Relaxed structures: ZrMo2O8

In ZrMo2O8, a fraction x of the Zr atoms was replaced by Hf. Every composition used one cell of 22 atoms with 2 of these sites, and the atoms and the lattice relaxed.

ZrMo2O8 (C2/m), relaxed in r2SCAN+D3(BJ) (VASP):
{"group": "C2/m", "cell": {"a": 9.776, "b": 6.02, "c": 5.439, "beta": 94.2}, "sites": [["Mo", "4i", 0.156, 0.5, 0.6855], ["O", "4i", 0.1151, 0.5, 0.373], ["O", "4i", 0.1611, 0, 0.2778], ["O", "8j", 0.1053, 0.2452, 0.8238], ["Zr", "2a", 0, 0, 0]]}

ZrMo2O8 (C2/m), relaxed in rev-vdW-DF2 (VASP):
{"group": "C2/m", "cell": {"a": 9.872, "b": 6.035, "c": 5.568, "beta": 94.14}, "sites": [["Mo", "4i", 0.1563, 0.5, 0.6891], ["O", "4i", 0.1187, 0.5, 0.3817], ["O", "4i", 0.1619, 0, 0.2678], ["O", "8j", 0.1022, 0.2457, 0.8229], ["Zr", "2a", 0, 0, 0]]}

HfZrMo4O16 (C2/m), relaxed in rev-vdW-DF2 (VASP):
{"group": "C2/m", "cell": {"a": 14.323, "b": 6.017, "c": 9.841, "beta": 129.11}, "sites": [["Hf", "2a", 0, 0, 0], ["Mo", "4i", 0.1546, 0.5, 0.3096], ["Mo", "4i", 0.1555, 0, 0.8132], ["O", "4i", 0.1327, 0, 0.9727], ["O", "4i", 0.1336, 0.5, 0.4709], ["O", "4i", 0.1908, 0.5, 0.0696], ["O", "4i", 0.1918, 0, 0.5747], ["O", "8j", 0.0879, 0.2445, 0.1889], ["O", "8j", 0.0887, 0.2546, 0.6915], ["Zr", "2d", 0, 0.5, 0.5]]}

HfMo2O8 (C2/m), relaxed in r2SCAN+D3(BJ) (VASP):
{"group": "C2/m", "cell": {"a": 9.71, "b": 5.975, "c": 5.477, "beta": 94.19}, "sites": [["Hf", "2a", 0, 0, 0], ["Mo", "4i", 0.1559, 0.5, 0.6884], ["O", "4i", 0.1171, 0.5, 0.3775], ["O", "4i", 0.16, 0, 0.2712], ["O", "8j", 0.1037, 0.2437, 0.8249]]}

HfMo2O8 (C2/m), relaxed in rev-vdW-DF2 (VASP):
{"group": "C2/m", "cell": {"a": 9.785, "b": 6.004, "c": 5.574, "beta": 94.31}, "sites": [["Hf", "2a", 0, 0, 0], ["Mo", "4i", 0.1551, 0.5, 0.6902], ["O", "4i", 0.1182, 0.5, 0.3825], ["O", "4i", 0.1614, 0, 0.2652], ["O", "8j", 0.1016, 0.244, 0.824]]}
